SnSi2Ge3 (Imm2)

The starting structure is that of SiGe (F-43m), with 1/3 of the Si replaced by Sn in one ordered arrangement.

Method
We optimised the atoms and lattice with plane-wave PBEsol in GPAW, keeping the symmetry. We then ran the hybrid HSE06@PBE (GPAW) and GLLB-SC (GPAW) on the result. For comparison we relaxed it with the machine-learned potential SevenNet-0.

Computing times, on virtual CPUs of a shared server
Method | k-points | One run
PBEsol (GPAW) | 7×7×7 | 2.6 min on 2 CPUs
GLLB-SC (GPAW) | 7×7×7 | 2.7 min on 2 CPUs
HSE06@PBE (GPAW) | 4×4×4 | 4.2 min on 2 CPUs
SevenNet-0 | n/a | under 1 s on 1 CPU
One run is the wall time to compute the 6-atom cell from scratch, at fixed geometry with those k-points, plus any analysis of its bands, orbitals and charges, which differs between methods.

The HSE06@PBE k-mesh misses a band edge, which was reached by a step of 0.25 eV along the PBEsol bands. In GLLB-SC, the conduction edge lies off the points of symmetry and was only roughly located, which at times puts the electron mass 10% or more off.

Structure
Orthorhombic, Imm2 (No. 44), with a = 4.048 Å, b = 12.141 Å, c = 5.739 Å
Si 4d (0, 0.1689, 0.000)
Ge 4d (0, 0.3224, 0.266), 2a (0, 0, 0.218)
Sn 2b (0, 1/2, 0.001)

Si has 4 Ge at 2.40 to 2.43 Å; Sn has 4 Ge at 2.59 to 2.64 Å.

Properties
Property | Method and value
Band gap (eV) | PBEsol gives 0.21, HSE06@PBE gives 0.80, GLLB-SC gives 0.56
Formation energy (eV/atom) | PBEsol gives 0.045, SevenNet-0 gives 0.019
Volume per atom (Å³) | PBEsol gives 23.50, SevenNet-0 gives 24.07
Bulk modulus (GPa) | SevenNet-0 gives 56
Harmonic-mean electron mass (m_e) | GLLB-SC gives 0.279
Harmonic-mean hole mass (m_e) | GLLB-SC gives 0.11

Stability
At 0 K, SevenNet-0 finds no imaginary vibration in a supercell of 24 atoms. In PBEsol it is unstable against its elements.